Computed properties of HgAlGaS4 (P2)

HgAlGaS4 was derived from HgGa2S4 (I-4) by making a 2 + 2 superlattice of Ga and Al (001) planes.

VASP relaxed the cell in PBEsol, with PBE PAW potentials (Al, S, Ga_d, Hg), a 450 eV cutoff, Gaussian smearing of 0.02 eV. That geometry also served for the hybrid HSE06@PBE (GPAW). A copy was also relaxed with the machine-learned potential MACE-MPA-0.

Computing times, on virtual CPUs of a shared server
Method | k-points | One run
PBEsol (VASP) | 5×5×3 | not given
HSE06@PBE (GPAW) | 3×3×2 | 5.2 min on 4 CPUs
MACE-MPA-0 | n/a | under 1 s on 1 CPU
One run is the wall time to compute the 14-atom cell from scratch, at fixed geometry with those k-points, plus any analysis of its bands, orbitals and charges, which differs between methods.

Spin-orbit coupling is left out of the properties listed below, though the crystal holds Hg. The formation energy's elemental references include the S8 molecule.

data_HgAlGaS4
_symmetry_space_group_name_H-M 'P2'
_symmetry_Int_Tables_number 3
_cell_length_a 5.51
_cell_length_b 10.216
_cell_length_c 5.513
_cell_angle_alpha 90
_cell_angle_beta 90
_cell_angle_gamma 90
loop_
_atom_site_label
_atom_site_fract_x
_atom_site_fract_y
_atom_site_fract_z
S1 0.7278 0.1396 0.269
S2 0.2267 0.6367 0.7699
S3 0.2273 0.3618 0.2282
S4 0.2663 0.8617 0.2735
Al1 0 0.2496 0.5
Ga1 0.5 0.7506 0
Ga2 0.5 0.0005 0.5
Al2 0 0.4993 0
Hg1 0 0.0011 0
Hg2 0.5 0.4991 0.5

At 0 K, MACE-MPA-0 finds no imaginary vibration in a supercell of 56 atoms.

Property | PBEsol | HSE06@PBE | MACE-MPA-0
Band gap (eV) | 1.87 | 2.96 | n/a
Formation energy (eV/atom) | −0.709 | n/a | −0.691
Volume per atom (Å³) | 22.17 | n/a | 23.66
Bulk modulus (GPa) | n/a | n/a | 40

In PBEsol the gap is direct in this ordered cell; the valence edge is mainly S p; the conduction edge is mainly Hg s, S s and S p.